Relaxed structures from a DFT study of interstitial As in Si3N4 (P63/m)

They can include metastable forms and reference structures, such as a clean host or a free molecule. Learned potentials proposed many of the starting structures, and made any amorphous part.

A periodic cell (AsN48Si36, charge -1), relaxed in DD-RSH-CAM:
85
Lattice="3.8028 -6.5866 5.8122 -7.6055 0 5.8122 -3.8028 -6.5866 -5.8122" pbc="T T T"
N -2.772 -8.749 -2.181
N -6.145 -6.378 -2.179
N -2.427 -4.672 -2.167
N -0.983 -10.996 -0.73
Si -3.553 -9.256 -0.722
N -5.14 -8.551 -0.733
N -8.98 -6.794 -0.733
N -1.379 -6.806 -0.731
Si -6.188 -5.441 -0.721
Si -1.57 -5.088 -0.727
N -4.794 -4.414 -0.715
N -1.36 -1.966 -0.708
Si -0.159 -10.475 0.722
N -7.584 -8.764 0.712
N -2.737 -8.754 0.725
N 0.077 -8.774 0.729
Si -5.985 -8.117 0.717
Si -1.296 -7.752 0.729
Si -8.968 -7.732 0.723
N -6.152 -6.39 0.728
N -2.398 -4.641 0.734
Si -3.974 -3.93 0.733
N -3.762 -2.218 0.739
Si -2.18 -1.513 0.736
Si -2.388 -12.009 2.179
Si -5.357 -11.651 2.168
N -3.765 -10.966 2.188
N -0.986 -10.991 2.173
Si -3.564 -9.247 2.169
N -5.153 -8.552 2.163
N -8.99 -6.792 2.177
N -1.387 -6.803 2.191
Si -6.183 -5.459 2.189
Si 1.382 -5.43 2.173
Si -9.173 -5.062 2.181
Si -1.566 -5.083 2.191
N -7.559 -4.421 2.183
N -4.789 -4.419 2.187
N 0.008 -4.377 2.205
Si -7.415 -2.698 2.227
Si 0.231 -2.671 2.184
N -1.351 -1.965 2.183
N -6.228 -11.26 3.605
Si -7.796 -10.513 3.618
Si -0.186 -10.513 3.634
N -7.613 -8.797 3.589
N -2.77 -8.75 3.632
Si -6.017 -8.157 3.62
Si 1.589 -8.148 3.644
Si -8.97 -7.744 3.623
Si -1.354 -7.743 3.645
N -6.164 -6.408 3.645
N 1.455 -6.4 3.618
N -2.404 -4.633 3.645
Si -3.986 -3.919 3.646
N -6.561 -2.161 3.634
N -3.765 -2.205 3.636
Si -2.178 -1.516 3.634
Si -5.139 -1.154 3.629
N -0.004 -8.8 3.668
Si -3.622 -9.278 5.039
N -5.298 -8.856 4.993
Si -5.374 -11.646 5.074
N -3.763 -11.002 5.083
N -1.254 -6.782 5.084
Si -6.23 -5.428 5.085
Si 1.423 -5.441 5.074
Si -1.544 -5.056 5.094
N -7.601 -4.371 5.058
N -4.83 -4.37 5.093
N 0.05 -4.386 5.08
Si -7.38 -2.662 5.086
N -6.214 -11.254 6.535
N -2.783 -8.749 6.538
Si -5.843 -8.089 6.537
Si -1.296 -7.727 6.54
As -3.861 -6.918 6.512
N 1.452 -6.376 6.54
N -6.384 -6.344 6.535
N -2.328 -4.479 6.534
Si -3.983 -3.887 6.537
N -6.574 -2.164 6.54
N -1.246 -6.789 7.996
N -4.833 -4.371 7.974
N -5.282 -8.84 8.086

A periodic cell (AsN48Si36, charge -2, net moment 1 μB), relaxed in DD-RSH-CAM:
85
Lattice="3.8028 -6.5866 5.8122 -7.6055 0 5.8122 -3.8028 -6.5866 -5.8122" pbc="T T T"
N -2.802 -8.755 -2.177
N -6.181 -6.386 -2.167
N -2.434 -4.644 -2.172
N -1.048 -11.001 -0.71
Si -3.59 -9.266 -0.723
N -5.157 -8.528 -0.733
N -9.007 -6.765 -0.746
N -1.428 -6.817 -0.733
Si -6.201 -5.44 -0.715
Si -1.588 -5.093 -0.726
N -4.79 -4.444 -0.723
N -1.379 -1.98 -0.738
Si -0.226 -10.527 0.727
N -2.796 -8.778 0.738
N -0.016 -8.81 0.726
N -7.606 -8.731 0.675
Si -6.004 -8.101 0.72
Si -1.391 -7.766 0.726
Si -8.999 -7.717 0.712
N -6.178 -6.377 0.734
N -2.411 -4.643 0.728
Si -3.989 -3.934 0.723
N -3.779 -2.226 0.703
Si -2.196 -1.527 0.727
Si -2.487 -12.029 2.18
N -3.858 -11.005 2.171
N -1.039 -11.029 2.184
Si -3.623 -9.304 2.185
N -5.171 -8.521 2.172
N -9.018 -6.798 2.183
N -1.442 -6.821 2.177
Si -6.218 -5.442 2.189
Si -9.191 -5.068 2.188
Si -1.554 -5.091 2.176
N -7.598 -4.398 2.191
N -4.801 -4.434 2.173
N 0.027 -4.425 2.167
Si -7.403 -2.67 2.186
Si 0.243 -2.718 2.171
N -1.355 -1.988 2.175
Si -7.776 -10.62 3.621
Si -0.217 -10.525 3.624
N -7.613 -8.82 3.649
N -2.793 -8.778 3.633
N -0.03 -8.813 3.643
Si -6.026 -8.161 3.643
Si 1.553 -8.117 3.637
Si -8.974 -7.78 3.626
Si -1.391 -7.746 3.643
N -6.202 -6.404 3.628
N -2.413 -4.637 3.613
Si -3.997 -3.934 3.626
N -6.528 -2.25 3.634
N -3.777 -2.223 3.643
Si -2.194 -1.524 3.626
Si -5.146 -1.16 3.623
N -6.025 -10.869 3.726
N 1.158 -6.417 3.674
Si -5.35 -11.602 5.098
N -3.749 -10.972 5.142
Si -3.582 -9.254 5.099
N -5.149 -8.515 5.116
N -1.45 -6.797 5.108
Si -6.238 -5.45 5.079
Si 1.355 -5.447 5.085
Si -1.588 -5.052 5.084
N -7.613 -4.396 5.076
N -4.822 -4.429 5.069
N 0 -4.386 5.086
Si -7.394 -2.681 5.072
Si -6.036 -8.12 6.543
N -6.315 -6.407 6.506
N 1.418 -6.395 6.54
N -2.384 -4.462 6.477
Si -4.016 -3.857 6.504
N -6.607 -2.144 6.515
N -6.23 -11.222 6.553
N -2.752 -8.792 6.554
Si -1.347 -7.755 6.554
N -4.969 -4.117 7.925
N -5.268 -8.698 7.998
N -1.15 -6.82 7.988
Si -6.133 -5.486 7.993
Si -1.756 -5.118 8.017
As -3.838 -6.301 8.4

A periodic cell (AsN48Si36, charge -3), relaxed in DD-RSH-CAM:
85
Lattice="3.8028 -6.5866 5.8122 -7.6055 0 5.8122 -3.8028 -6.5866 -5.8122" pbc="T T T"
N -2.817 -8.789 -2.158
Si -1.444 -7.732 -2.159
N -6.16 -6.391 -2.166
N -2.449 -4.562 -2.168
N -5.28 -8.771 -0.778
N -9.156 -6.782 -0.784
N -4.948 -4.138 -0.804
N -1.025 -11.009 -0.731
Si -3.648 -9.311 -0.736
N -1.439 -6.766 -0.71
Si -1.601 -5.012 -0.719
N -1.37 -1.946 -0.735
Si -6.16 -5.522 -0.605
Si -0.215 -10.495 0.719
N -7.612 -8.91 0.737
N -2.795 -8.846 0.721
N -0.028 -8.773 0.713
Si -6.038 -8.105 0.726
Si -1.431 -7.739 0.721
Si -8.722 -7.59 0.731
N -7.069 -6.621 0.728
As -4.415 -6.43 0.721
N -2.352 -4.409 0.719
Si -4.083 -3.918 0.722
N -3.818 -2.165 0.713
Si -2.226 -1.534 0.724
Si -6.175 -5.539 2.047
Si 0.228 -2.642 2.144
Si -2.404 -12.033 2.211
Si -5.408 -11.661 2.176
N -3.803 -11.017 2.182
N -1.02 -10.981 2.167
Si -3.646 -9.297 2.182
N -5.289 -8.774 2.229
N -1.421 -6.764 2.156
Si 1.355 -5.435 2.172
Si -9.206 -5.064 2.198
Si -1.613 -5.018 2.157
N -7.607 -4.424 2.174
N -0.005 -4.378 2.186
N -4.96 -4.15 2.242
Si -7.384 -2.727 2.175
N -1.378 -1.962 2.173
N -9.167 -6.784 2.251
N -6.252 -11.205 3.627
Si -7.833 -10.503 3.623
Si -0.238 -10.426 3.623
N -2.828 -8.73 3.602
N 0.003 -8.719 3.567
Si -6.052 -8.146 3.63
Si 1.604 -8.096 3.62
Si -1.409 -7.727 3.603
N -6.205 -6.418 3.613
N 1.408 -6.376 3.63
N -2.478 -4.627 3.609
Si -4.06 -3.851 3.635
N -6.624 -2.168 3.627
Si -2.222 -1.531 3.636
Si -5.235 -1.145 3.624
N -7.666 -8.783 3.651
N -3.826 -2.144 3.662
Si -6.241 -5.449 5.038
Si -5.391 -11.655 5.076
N -3.794 -11.002 5.077
Si -3.591 -9.3 5.073
N -5.2 -8.588 5.088
N -1.441 -6.8 5.06
Si 1.379 -5.447 5.095
Si -1.628 -5.074 5.063
N -4.831 -4.451 5.076
N -7.6 -4.38 5.075
N -0.017 -4.441 5.083
Si -7.367 -2.643 5.118
N -6.234 -11.187 6.538
N -2.826 -8.737 6.526
Si -6.026 -8.114 6.533
Si -1.405 -7.747 6.523
N -6.211 -6.384 6.526
N 1.425 -6.382 6.549
N -2.455 -4.694 6.529
Si -4.037 -3.977 6.534
N -6.538 -2.145 6.542
N -5.178 -8.563 7.982
N -1.443 -6.798 7.975
N -4.829 -4.464 7.999

A periodic cell (AsN48Si36, net moment 1 μB), relaxed in HSE06:
85
Lattice="3.8028 -6.5866 5.8122 -7.6055 0 5.8122 -3.8028 -6.5866 -5.8122" pbc="T T T"
N -2.771 -8.772 -2.192
N -6.187 -6.387 -2.181
N -2.428 -4.627 -2.181
N -1.005 -11.026 -0.729
Si -3.579 -9.256 -0.731
N -5.16 -8.547 -0.733
N -9.011 -6.784 -0.735
N -1.418 -6.798 -0.734
Si -6.208 -5.445 -0.725
Si -1.596 -5.073 -0.731
N -4.811 -4.427 -0.727
N -1.367 -1.962 -0.737
Si -0.206 -10.518 0.729
N -7.613 -8.786 0.727
N -2.776 -8.759 0.722
N -0.003 -8.802 0.718
Si -6.004 -8.125 0.726
Si -8.987 -7.736 0.719
Si -1.371 -7.743 0.722
N -6.187 -6.399 0.723
N -2.431 -4.62 0.72
Si -4.014 -3.915 0.721
N -3.79 -2.201 0.716
Si -2.205 -1.517 0.719
Si -2.415 -12.027 2.175
Si -5.368 -11.616 2.181
N -3.77 -10.968 2.178
N -1.005 -11.02 2.178
Si -3.577 -9.254 2.182
N -5.16 -8.544 2.18
N -9.024 -6.801 2.175
N -1.416 -6.792 2.177
Si -6.212 -5.464 2.18
Si 1.273 -5.457 2.178
Si -9.201 -5.078 2.181
Si -1.614 -5.069 2.174
N -7.599 -4.435 2.186
N -4.815 -4.429 2.176
N -0.03 -4.364 2.171
Si -7.38 -2.74 2.178
Si 0.204 -2.655 2.172
N -1.372 -1.955 2.174
Si -0.211 -10.51 3.632
N -7.603 -8.786 3.629
N -2.779 -8.754 3.641
N -0.015 -8.793 3.637
Si -5.999 -8.123 3.636
Si 1.576 -8.129 3.631
Si -8.981 -7.743 3.627
Si -1.38 -7.73 3.641
N -6.196 -6.396 3.64
N 1.264 -6.403 3.634
N -2.428 -4.619 3.632
Si -4.017 -3.928 3.631
N -6.55 -2.223 3.618
N -3.789 -2.215 3.646
Si -2.203 -1.522 3.634
Si -5.157 -1.161 3.636
N -6.12 -11.032 3.659
Si -7.779 -10.499 3.669
Si -5.364 -11.634 5.092
N -3.772 -10.978 5.105
Si -3.574 -9.26 5.096
N -5.157 -8.537 5.101
N -1.426 -6.782 5.102
Si -6.247 -5.445 5.088
Si 1.377 -5.441 5.077
Si -1.571 -5.047 5.082
N -7.612 -4.388 5.078
N -4.819 -4.442 5.09
N 0.021 -4.382 5.07
Si -7.389 -2.676 5.076
N -6.222 -11.212 6.539
Si -6.02 -8.126 6.54
Si -1.363 -7.742 6.543
N -6.333 -6.4 6.535
N 1.418 -6.383 6.528
N -2.34 -4.47 6.519
Si -3.987 -3.915 6.508
N -6.578 -2.183 6.532
N -2.743 -8.812 6.557
N -5.214 -8.668 7.994
N -1.268 -6.785 7.998
N -4.802 -4.477 7.999
As -3.829 -6.372 8.075

A periodic cell (AsN48Si36, charge +1), relaxed in DD-RSH-CAM:
85
Lattice="3.8028 -6.5866 5.8122 -7.6055 0 5.8122 -3.8028 -6.5866 -5.8122" pbc="T T T"
N -2.772 -8.761 -2.146
N -6.206 -6.392 -2.147
N -2.428 -4.593 -2.148
As -3.799 -6.587 -1.475
N -5.182 -8.582 -0.763
N -1.395 -6.779 -0.766
N -4.836 -4.402 -0.765
N -1.018 -10.991 -0.733
Si -3.577 -9.323 -0.701
N -9.012 -6.794 -0.733
Si -6.287 -5.414 -0.703
Si -1.543 -5.015 -0.703
N -1.379 -1.969 -0.733
Si -0.214 -10.486 0.716
N -7.597 -8.783 0.711
N -2.773 -8.791 0.73
N -0.004 -8.77 0.709
Si -6.014 -8.1 0.722
Si -8.977 -7.741 0.717
Si -1.389 -7.742 0.722
N -6.227 -6.376 0.729
N -2.407 -4.589 0.729
Si -4.007 -3.914 0.722
N -3.81 -2.201 0.709
Si -2.218 -1.526 0.717
Si -2.413 -12.014 2.178
Si -5.39 -11.662 2.179
N -3.798 -10.987 2.192
N -1.031 -10.963 2.171
Si -3.588 -9.269 2.185
N -5.166 -8.547 2.166
N -8.979 -6.795 2.172
N -1.424 -6.784 2.165
Si -6.234 -5.43 2.184
Si 1.388 -5.422 2.179
Si -9.197 -5.071 2.178
Si -1.586 -5.057 2.185
N -7.614 -4.388 2.19
N -4.819 -4.426 2.165
N 0.007 -4.381 2.192
Si -7.406 -2.671 2.179
Si 0.203 -2.668 2.178
N -1.398 -1.997 2.173
N -6.229 -11.217 3.629
Si -7.806 -10.513 3.625
Si -0.227 -10.429 3.603
N -7.575 -8.799 3.618
N -2.784 -8.764 3.634
N 0 -8.744 3.618
Si -5.994 -8.1 3.625
Si 1.6 -8.088 3.624
Si -8.918 -7.757 3.603
Si -1.396 -7.725 3.625
N -6.199 -6.378 3.633
N 1.423 -6.37 3.629
N -2.425 -4.614 3.633
Si -4.019 -3.931 3.625
N -6.603 -2.167 3.629
N -3.837 -2.212 3.618
Si -2.262 -1.57 3.605
Si -5.204 -1.154 3.625
Si -5.413 -11.658 5.088
N -3.831 -10.96 5.095
Si -3.602 -9.245 5.088
N -5.179 -8.54 5.085
N -1.422 -6.798 5.085
Si -6.205 -5.429 5.087
Si 1.396 -5.443 5.088
Si -1.6 -5.081 5.087
N -7.574 -4.372 5.096
N -4.807 -4.417 5.085
N 0 -4.423 5.095
Si -7.392 -2.652 5.088
N -6.242 -11.21 6.547
N -2.788 -8.77 6.54
Si -6.018 -8.093 6.534
Si -1.389 -7.749 6.534
N -6.203 -6.371 6.54
N 1.425 -6.385 6.547
N -2.417 -4.613 6.54
Si -4.001 -3.912 6.534
N -6.59 -2.157 6.548
N -5.187 -8.558 7.984
N -1.403 -6.798 7.985
N -4.819 -4.4 7.984

A periodic cell (AsN48Si36, atomic moments summing to 0.6 μB), relaxed in r2SCAN:
85
Lattice="3.8028 -6.5866 5.8122 -7.6055 0 5.8122 -3.8028 -6.5866 -5.8122" pbc="T T T"
N -2.796 -8.745 -2.178
N -6.185 -6.375 -2.173
N -2.446 -4.626 -2.174
N -1.023 -11.004 -0.735
Si -3.592 -9.247 -0.725
N -5.179 -8.547 -0.725
N -9.015 -6.779 -0.734
N -1.418 -6.787 -0.724
Si -6.227 -5.431 -0.722
Si -1.601 -5.066 -0.728
N -4.834 -4.4 -0.715
N -1.376 -1.968 -0.725
Si -0.224 -10.505 0.724
N -0.03 -8.791 0.729
N -7.612 -8.737 0.721
N -2.798 -8.74 0.729
Si -6.01 -8.094 0.726
Si -9.001 -7.71 0.727
Si -1.387 -7.734 0.731
N -6.186 -6.372 0.732
N -2.431 -4.631 0.733
Si -4.007 -3.93 0.734
N -3.774 -2.222 0.736
Si -2.191 -1.516 0.732
Si -2.428 -12.016 2.183
Si -5.386 -11.635 2.18
N -3.798 -10.958 2.188
N -1.026 -10.999 2.184
Si -3.597 -9.241 2.177
N -5.186 -8.548 2.18
N -9.024 -6.776 2.184
N -1.419 -6.79 2.19
Si -6.222 -5.438 2.188
Si 1.362 -5.428 2.177
Si -9.207 -5.052 2.18
Si -1.6 -5.07 2.188
N -7.598 -4.39 2.18
N -4.83 -4.402 2.187
N -0.014 -4.384 2.19
Si -7.422 -2.675 2.211
Si 0.21 -2.669 2.185
N -1.374 -1.967 2.186
N -6.252 -11.225 3.619
Si -7.832 -10.501 3.621
Si -0.222 -10.503 3.637
N -7.637 -8.781 3.612
N -0.02 -8.79 3.649
N -2.797 -8.736 3.636
Si -6.045 -8.126 3.626
Si 1.572 -8.124 3.636
Si -9.004 -7.728 3.632
Si -1.377 -7.733 3.641
N -6.198 -6.391 3.642
N 1.427 -6.389 3.617
N -2.438 -4.623 3.644
Si -4.02 -3.909 3.644
N -3.796 -2.198 3.641
N -6.59 -2.144 3.628
Si -2.207 -1.512 3.636
Si -5.163 -1.143 3.63
Si -3.631 -9.264 5.048
Si -5.409 -11.64 5.084
N -3.804 -10.978 5.088
N -5.29 -8.731 5.059
N -1.263 -6.772 5.085
Si -6.253 -5.422 5.081
Si 1.383 -5.44 5.077
Si -1.573 -5.045 5.085
N -7.621 -4.37 5.072
N -4.859 -4.362 5.103
N 0.016 -4.379 5.082
Si -7.393 -2.657 5.087
As -3.78 -6.798 6.444
N -6.248 -11.217 6.538
N -2.802 -8.71 6.53
Si -6.036 -8.138 6.536
Si -1.279 -7.719 6.542
N -6.339 -6.382 6.532
N 1.417 -6.38 6.539
N -2.39 -4.509 6.535
Si -4.025 -3.846 6.541
N -6.594 -2.157 6.542
N -5.265 -8.702 8.012
N -1.273 -6.773 7.996
N -4.863 -4.36 7.973

A periodic cell (AsN48Si36, charge -2, atomic moments summing to 0.6 μB), relaxed in r2SCAN:
85
Lattice="3.8028 -6.5866 5.8122 -7.6055 0 5.8122 -3.8028 -6.5866 -5.8122" pbc="T T T"
N -2.812 -8.726 -2.183
N -6.177 -6.36 -2.176
N -2.451 -4.642 -2.176
N -1.012 -10.98 -0.729
Si -3.579 -9.231 -0.717
N -5.168 -8.533 -0.733
N -9.006 -6.767 -0.725
N -1.424 -6.782 -0.737
Si -6.237 -5.399 -0.722
Si -1.614 -5.058 -0.72
N -4.807 -4.421 -0.727
N -1.389 -1.952 -0.711
Si -0.185 -10.457 0.721
N -7.613 -8.773 0.713
N 0.053 -8.755 0.737
N -2.76 -8.729 0.725
Si -6.016 -8.107 0.719
Si -8.992 -7.726 0.717
Si -1.316 -7.726 0.728
N -6.195 -6.379 0.724
N -2.448 -4.593 0.733
Si -4.048 -3.869 0.735
N -3.831 -2.161 0.739
Si -2.247 -1.499 0.728
Si -2.412 -11.998 2.179
Si -5.372 -11.634 2.175
N -1.01 -10.981 2.17
N -3.784 -10.948 2.181
Si -3.571 -9.231 2.184
N -5.174 -8.541 2.168
N -9.031 -6.793 2.174
N -1.418 -6.772 2.18
Si -6.212 -5.464 2.198
Si 1.34 -5.42 2.166
Si -9.21 -5.071 2.183
Si -1.612 -5.054 2.184
N -7.605 -4.45 2.233
N -4.803 -4.447 2.203
N -0.027 -4.357 2.205
Si -7.386 -2.737 2.216
Si 0.19 -2.648 2.182
N -1.392 -1.948 2.176
N -6.267 -11.246 3.601
Si -7.833 -10.506 3.614
Si -0.217 -10.496 3.63
N -7.661 -8.788 3.575
N -2.748 -8.756 3.621
N 0.003 -8.788 3.631
Si -6.057 -8.164 3.622
Si 1.592 -8.124 3.627
Si -9.009 -7.729 3.624
Si -1.349 -7.722 3.632
N 1.454 -6.38 3.61
Si -4.019 -3.906 3.647
N -6.582 -2.153 3.647
N -3.796 -2.191 3.643
Si -2.211 -1.497 3.633
Si -5.167 -1.131 3.635
N -6.202 -6.416 3.657
N -2.428 -4.602 3.651
N -5.383 -8.899 4.996
N -1.15 -6.751 5.043
Si -5.387 -11.598 5.073
N -3.796 -10.946 5.068
Si -3.629 -9.143 5.1
Si -6.269 -5.426 5.094
Si 1.393 -5.43 5.075
Si -1.549 -5.052 5.083
N -7.636 -4.359 5.074
N 0.035 -4.357 5.076
N -4.887 -4.336 5.085
Si -7.408 -2.648 5.091
As -3.773 -6.878 6.133
N -6.244 -11.239 6.544
Si -5.851 -8.052 6.513
Si -1.477 -7.684 6.535
N -6.466 -6.351 6.542
N 1.443 -6.357 6.54
N -2.34 -4.471 6.532
Si -4.009 -3.914 6.532
N -6.604 -2.15 6.544
N -2.628 -9.069 6.606
N -5.214 -8.716 8.047
N -1.287 -6.761 8.021
N -4.862 -4.383 7.972

A periodic cell (AsN48Si36, charge -2, atomic moments summing to 0.6 μB), relaxed in r2SCAN:
85
Lattice="3.8028 -6.5866 5.8122 -7.6055 0 5.8122 -3.8028 -6.5866 -5.8122" pbc="T T T"
N -2.773 -8.768 -2.161
N -6.208 -6.416 -2.191
N -2.453 -4.592 -2.154
N -5.273 -8.802 -0.769
N -5.014 -4.061 -0.817
N -1.002 -11.017 -0.733
Si -3.601 -9.305 -0.729
N -9.032 -6.799 -0.726
N -1.312 -6.772 -0.726
Si -6.102 -5.459 -0.712
Si -1.563 -5.031 -0.717
N -1.359 -1.963 -0.738
As -4.07 -6.468 0.321
Si -0.209 -10.497 0.719
N -2.702 -8.912 0.721
N -7.563 -8.775 0.739
N 0.011 -8.781 0.713
Si -5.918 -8.054 0.723
Si -8.932 -7.732 0.736
Si -1.386 -7.744 0.72
N -2.268 -4.398 0.729
Si -4.048 -4.08 0.7
N -3.807 -2.255 0.737
Si -2.231 -1.585 0.727
N -6.54 -6.365 0.794
Si -2.405 -12.052 2.183
Si -5.381 -11.672 2.179
N -3.786 -11.009 2.181
N -1.005 -11.009 2.167
Si -3.586 -9.291 2.176
N -5.211 -8.679 2.209
N -9.056 -6.789 2.204
N -1.366 -6.771 2.16
Si -6.283 -5.409 2.216
Si 1.414 -5.427 2.182
Si -9.231 -5.061 2.199
Si -1.561 -5.037 2.166
N -7.656 -4.363 2.233
N 0.043 -4.384 2.203
N -4.941 -4.3 2.235
Si -7.392 -2.662 2.184
Si 0.231 -2.663 2.184
N -1.354 -1.974 2.18
N -6.222 -11.229 3.637
Si -7.796 -10.509 3.633
Si -0.238 -10.431 3.622
N -7.605 -8.79 3.642
N -2.803 -8.71 3.601
N 0.023 -8.731 3.574
Si -6.002 -8.133 3.635
Si 1.614 -8.093 3.623
Si -8.979 -7.739 3.647
Si -1.38 -7.723 3.615
N -6.178 -6.397 3.647
N 1.453 -6.374 3.629
N -2.45 -4.656 3.609
Si -4.029 -3.903 3.627
N -3.81 -2.195 3.632
N -6.597 -2.143 3.637
Si -2.211 -1.558 3.632
Si -5.179 -1.151 3.631
Si -5.359 -11.658 5.091
N -3.777 -11 5.069
Si -3.548 -9.296 5.074
N -5.161 -8.579 5.087
N -1.399 -6.806 5.084
Si 1.401 -5.457 5.095
Si -6.194 -5.434 5.09
Si -1.596 -5.077 5.075
N -7.562 -4.381 5.074
N -4.798 -4.408 5.101
N 0.012 -4.438 5.076
Si -7.376 -2.659 5.092
N -6.228 -11.203 6.537
N -2.808 -8.734 6.544
Si -5.998 -8.11 6.529
Si -1.358 -7.784 6.534
N -6.164 -6.38 6.543
N 1.427 -6.418 6.536
N -2.424 -4.658 6.541
Si -3.977 -3.892 6.54
N -6.558 -2.168 6.545
N -5.17 -8.543 7.985
N -1.399 -6.808 7.983
N -4.794 -4.408 7.989
